Relaxed structures: SnGe4Se3Te2

One point defect at a time was put into SnGe4Se3Te2: Se-on-Ge antisite (site 1 of 4); Ge-on-Te antisite (3-fold site). The perfect cell has 30 atoms. Its lattice was held, and the atoms relaxed.

SnGe4Se3Te2 (P1), relaxed in PBEsol (GPAW):
30
Lattice="-6.1004 3.5221 -0.0001 0 7.0443 -0.0003 2.0335 -1.1734 -16.9995" pbc="T T T"
Ge -4.07 2.351 -16.863
Ge -0.003 2.351 -16.863
Ge -2.036 5.873 -16.863
Se -0.002 0.001 -15.09
Se -2.035 3.524 -15.09
Se -4.069 7.046 -15.09
Ge -2.03 1.173 -13.743
Ge -4.063 4.695 -13.743
Ge 0.004 4.695 -13.743
Te -4.068 2.349 -11.775
Te -0.001 2.349 -11.775
Te -2.035 5.871 -11.776
Ge 0.001 0 -10.192
Ge -2.033 3.522 -10.192
Ge -4.066 7.044 -10.192
Se -2.035 1.175 -8.402
Se -4.068 4.697 -8.402
Se -0.001 4.697 -8.402
Ge -4.063 2.346 -7.054
Ge 0.004 2.346 -7.054
Ge -2.03 5.868 -7.054
Se 0.001 0 -5.266
Se -2.033 3.522 -5.266
Se -4.066 7.044 -5.266
Sn -2.032 1.173 -3.676
Sn -4.065 4.695 -3.676
Sn 0.002 4.695 -3.676
Te -4.07 2.35 -1.437
Te -0.003 2.35 -1.437
Te -2.037 5.872 -1.437

SnGe4Se3Te2 (P1), relaxed in r2SCAN (VASP):
30
Lattice="-6.1303 3.5392 -0.0001 0 7.0784 -0.0003 2.0434 -1.1791 -18.1302" pbc="T T T"
Ge -0.004 2.362 -18.087
Ge -2.048 5.901 -18.087
Ge 2.039 5.901 -18.087
Se 0.003 0.001 -15.988
Se -2.04 3.54 -15.988
Se -4.084 7.079 -15.988
Ge -2.044 1.181 -14.733
Ge -4.088 4.721 -14.733
Ge -0.001 4.721 -14.733
Te -4.086 2.36 -12.496
Te 0.001 2.36 -12.496
Te -2.042 5.9 -12.496
Ge -0.003 0.002 -10.993
Ge -2.046 3.541 -10.993
Ge -4.09 7.08 -10.993
Se -2.042 1.18 -8.867
Se -4.085 4.719 -8.867
Se 0.002 4.719 -8.867
Ge -0.003 2.36 -7.607
Ge -2.046 5.899 -7.607
Ge -4.09 9.439 -7.608
Se -2.039 3.536 -5.494
Se -4.082 7.075 -5.494
Se 0.005 7.075 -5.494
Sn -4.086 4.716 -3.998
Sn 0.001 4.716 -3.998
Sn -2.043 8.255 -3.998
Te -4.087 2.36 -1.456
Te -0.001 2.36 -1.456
Te -2.044 5.899 -1.456

SnGe4Se3Te2 (P1), relaxed in vdW-DF (SIESTA) (doubtful: it relaxed to a cell whose proportions differ from the given one's by over 8%):
30
Lattice="-6.3486 3.6674 0.0006 0 7.3348 0.0011 2.1162 -1.2253 -19.6329" pbc="T T T"
Se 0 0 -17.288
Se -2.116 3.667 -17.288
Se -4.232 7.335 -17.287
Ge -2.114 1.225 -15.994
Ge -4.23 4.892 -15.993
Ge 0.002 4.892 -15.993
Te -0.002 2.439 -13.474
Te -2.119 6.106 -13.474
Te -4.235 9.774 -13.473
Ge -2.116 3.664 -11.938
Ge -4.233 7.331 -11.938
Ge 0 7.331 -11.938
Se -4.235 4.886 -9.561
Se -0.003 4.886 -9.561
Se -2.119 8.554 -9.561
Ge -0.002 2.442 -8.259
Ge -2.118 6.11 -8.258
Ge -4.234 9.777 -8.257
Se -2.116 3.664 -5.886
Se -4.232 7.331 -5.885
Se 0 7.332 -5.885
Sn -2.114 1.221 -4.359
Sn -4.231 4.888 -4.358
Sn 0.002 4.888 -4.358
Te -4.232 2.446 -1.56
Te 0 2.446 -1.56
Te -2.116 6.114 -1.559
Ge 0.003 0.005 -0.025
Ge -2.114 3.672 -0.025
Ge -4.23 7.339 -0.024

A neutral Se-on-Ge antisite (site 1 of 4) in SnGe4Se3Te2 (P1), 30-atom cell, relaxed in PBEsol (GPAW):
30
Lattice="-6.1004 3.5221 -0.0001 0 7.0443 -0.0003 2.0335 -1.1734 -16.9995" pbc="T T T"
Se 0.079 2.479 -16.965
Ge -3.991 2.369 -16.801
Ge -2.03 5.917 -16.78
Se -0.043 7.006 -15.188
Se -2.095 3.544 -15.136
Se -3.91 7.15 -14.995
Ge -1.952 1.232 -13.7
Ge -3.931 4.771 -13.687
Ge 0.132 4.823 -13.714
Te -4.069 2.37 -11.811
Te 0.028 2.37 -11.752
Te -2.041 5.859 -11.808
Ge -4.019 7.1 -10.174
Ge 0.09 0.083 -10.144
Ge -1.912 3.585 -10.149
Se -4.141 4.638 -8.421
Se -0.075 4.646 -8.441
Se -2.083 8.157 -8.438
Ge 0.01 2.343 -7.025
Ge -4.031 2.357 -7.006
Ge -1.984 5.921 -7.048
Se -2.181 3.382 -5.317
Se -4.182 6.936 -5.299
Se -0.079 6.971 -5.3
Sn -2.083 8.189 -3.679
Sn -0.028 4.646 -3.635
Sn -4.122 4.658 -3.626
Te -4.223 9.263 -1.625
Te -0.06 2.248 -1.539
Te -2.102 5.827 -1.441

A neutral Se-on-Ge antisite (site 1 of 4) in SnGe4Se3Te2 (P1), 30-atom cell, relaxed in vdW-DF (SIESTA) (doubtful: it relaxed to a cell whose proportions differ from the given one's by over 8%):
30
Lattice="-6.3486 3.6674 0.0006 0 7.3348 0.0011 2.1162 -1.2253 -19.6329" pbc="T T T"
Se 0.189 2.527 -19.598
Se 0.169 0.106 -17.294
Se -1.95 3.765 -17.294
Se -3.985 7.488 -17.146
Ge -4.03 4.983 -15.972
Ge 0.181 5.03 -15.973
Ge -1.902 1.364 -15.915
Te -4.157 2.502 -13.478
Te -2.031 6.159 -13.46
Te 0.101 2.506 -13.449
Ge 0.098 0.06 -11.929
Ge -2.006 3.731 -11.914
Ge -4.129 7.412 -11.922
Se -0.08 4.838 -9.596
Se -4.276 4.877 -9.574
Se -2.147 8.518 -9.572
Ge -0.029 2.439 -8.283
Ge -2.141 6.082 -8.286
Ge -4.229 9.775 -8.252
Se -2.41 3.491 -5.99
Se -4.409 7.241 -5.924
Se -0.159 7.221 -5.919
Sn -4.402 4.762 -4.439
Sn -2.308 8.467 -4.439
Sn -0.131 4.807 -4.313
Te -4.538 9.587 -1.936
Te -0.113 2.36 -1.458
Te -2.227 6.038 -1.442
Ge -4.368 7.411 -0.035
Ge -6.327 10.826 -0.019

A neutral Ge-on-Te antisite (3-fold site) in SnGe4Se3Te2 (P1), 30-atom cell, relaxed in PBEsol (GPAW):
30
Lattice="-6.1004 3.5221 -0.0001 0 7.0443 -0.0003 2.0335 -1.1734 -16.9995" pbc="T T T"
Se -2.038 3.525 -15.111
Se 0.001 7.029 -15.12
Se -4.053 7.052 -15.12
Ge -4.068 4.697 -13.779
Ge -0.004 4.703 -13.812
Ge -2.041 8.219 -13.812
Te -4.063 2.346 -11.766
Te -0.003 2.35 -11.76
Te -2.029 5.868 -11.766
Ge -0.006 0.011 -10.199
Ge -2.045 3.529 -10.182
Ge -4.079 7.045 -10.199
Se -2.022 1.176 -8.355
Se 0.004 4.686 -8.355
Se -4.06 4.692 -8.347
Ge -4.076 2.37 -6.993
Ge -0.05 2.378 -6.994
Ge -2.056 5.868 -6.993
Se -2.051 3.532 -5.21
Se 0.021 6.971 -5.172
Se -3.993 7.063 -5.172
Sn -1.932 1.231 -3.587
Sn 0.002 4.58 -3.588
Sn -4.206 4.777 -3.513
Ge -0.019 2.359 -1.534
Te -2.015 5.877 -1.441
Te -4.064 9.373 -1.441
Ge -1.851 3.417 -0.055
Ge -6.08 3.722 -0.062
Ge -4.229 6.927 -0.062

A neutral Ge-on-Te antisite (3-fold site) in SnGe4Se3Te2 (P1), 30-atom cell, relaxed in r2SCAN (VASP):
30
Lattice="-6.1303 3.5392 -0.0001 0 7.0784 -0.0003 2.0434 -1.1791 -18.1302" pbc="T T T"
Se 0.014 -0.002 -16.021
Se -2.042 3.541 -16.029
Se -4.076 7.07 -16.022
Ge -2.041 1.178 -14.789
Ge -4.081 4.72 -14.761
Ge 0 4.722 -14.788
Te 0.003 2.359 -12.485
Te -2.037 5.898 -12.489
Te -4.082 9.434 -12.488
Ge 0.002 0.001 -10.99
Ge -2.042 3.54 -10.991
Ge -4.086 7.077 -10.991
Se -2.042 1.182 -8.81
Se -4.094 4.722 -8.811
Se -0.001 4.716 -8.811
Ge -0.008 2.364 -7.557
Ge -2.057 5.907 -7.548
Ge -4.103 9.443 -7.548
Se -2.083 3.562 -5.395
Se -0.003 7.031 -5.396
Se -4.047 7.103 -5.396
Sn -1.972 1.234 -3.881
Sn -0.012 4.629 -3.881
Sn -4.182 4.773 -3.883
Ge 0.007 2.355 -1.57
Te -4.081 2.356 -1.451
Te -2.039 5.894 -1.452
Ge 0.007 0.209 -0.174
Ge -1.861 3.433 -0.181
Ge -4.265 6.966 -0.174

A neutral Ge-on-Te antisite (3-fold site) in SnGe4Se3Te2 (P1), 30-atom cell, relaxed in vdW-DF (SIESTA) (doubtful: it relaxed to a cell whose proportions differ from the given one's by over 8%):
30
Lattice="-6.3486 3.6674 0.0006 0 7.3348 0.0011 2.1162 -1.2253 -19.6329" pbc="T T T"
Se -2.123 3.669 -17.344
Se -4.24 7.341 -17.345
Se -0.012 7.334 -17.345
Ge -4.235 4.889 -16.058
Ge -0.01 4.899 -16.062
Ge -2.13 8.559 -16.061
Te -4.236 2.449 -13.48
Te -0.002 2.444 -13.468
Te -2.123 6.111 -13.479
Ge -2.122 3.671 -11.941
Ge -4.233 7.34 -11.941
Ge -0.005 7.333 -11.942
Se -2.1 1.221 -9.505
Se -4.246 4.896 -9.497
Se 0.007 4.872 -9.503
Ge 0.005 2.444 -8.198
Ge -2.108 6.119 -8.197
Ge -4.234 9.769 -8.197
Se -2.143 3.681 -5.785
Se -0.002 7.276 -5.784
Se -4.186 7.362 -5.786
Sn -4.265 4.908 -4.252
Sn -2.065 1.246 -4.231
Sn 0.005 4.836 -4.233
Te -4.231 2.447 -1.571
Ge 0.008 2.439 -1.58
Te -2.119 6.107 -1.571
Ge -0.003 0.162 -0.221
Ge -1.966 3.58 -0.225
Ge -4.375 7.255 -0.219
